Relaxed structures: WMo2

Films of WMo2 with (010) faces were cut to different thicknesses. Each has the bulk's composition, and bare surfaces. Indices refer to the conventional cell of the ordered crystal (Fmmm). On the cubic axes of the simpler crystal in which Mo and W aren't told apart, (010) is of the type {110}. The in-plane lattice was held at the bulk's, and all atoms relaxed.

The (010) surface of WMo2 (Fmmm), 4.4 Å film, relaxed in PBEsol (VASP):
6
Lattice="3.1413 0 0 -1.5707 6.6577 0 0 0 15.2193" pbc="T T F"
W 1.571 0 6.591
Mo 0 2.216 6.605
Mo 1.571 4.441 6.605
W 0 0 8.628
Mo 1.571 2.216 8.615
Mo 0 4.441 8.615

The (010) surface of WMo2 (Fmmm), 6.7 Å film, relaxed in PBEsol (VASP):
9
Lattice="3.1413 0 0 -1.5707 6.6577 0 0 0 17.4386" pbc="T T F"
W 1.571 0 6.572
Mo 0 2.221 6.578
Mo 1.571 4.437 6.578
W 0 0 8.719
Mo 1.571 2.224 8.719
Mo 0 4.434 8.719
W 1.571 0 10.867
Mo 0 2.221 10.86
Mo 1.571 4.437 10.86

The (010) surface of WMo2 (Fmmm), 8.9 Å film, relaxed in PBEsol (VASP):
12
Lattice="3.1413 0 0 -1.5707 6.6577 0 0 0 19.6579" pbc="T T F"
W 1.571 0 6.562
Mo 0 2.21 6.573
Mo 1.571 4.448 6.573
W 0 0 8.715
Mo 1.571 2.223 8.71
Mo 0 4.435 8.71
W 1.571 0 10.942
Mo 0 2.223 10.948
Mo 1.571 4.435 10.948
W 0 0 13.095
Mo 1.571 2.21 13.085
Mo 0 4.448 13.085

The (010) surface of WMo2 (Fmmm), 11.1 Å film, relaxed in PBEsol (VASP):
15
Lattice="3.1413 0 0 -1.5707 6.6577 0 0 0 21.8773" pbc="T T F"
W 1.571 0 6.575
Mo 0 2.212 6.587
Mo 1.571 4.446 6.587
W 0 0 8.712
Mo 1.571 2.221 8.707
Mo 0 4.436 8.707
W 1.571 0 10.939
Mo 0 2.225 10.939
Mo 1.571 4.433 10.939
W 0 0 13.165
Mo 1.571 2.221 13.17
Mo 0 4.436 13.17
W 1.571 0 15.302
Mo 0 2.212 15.291
Mo 1.571 4.446 15.291
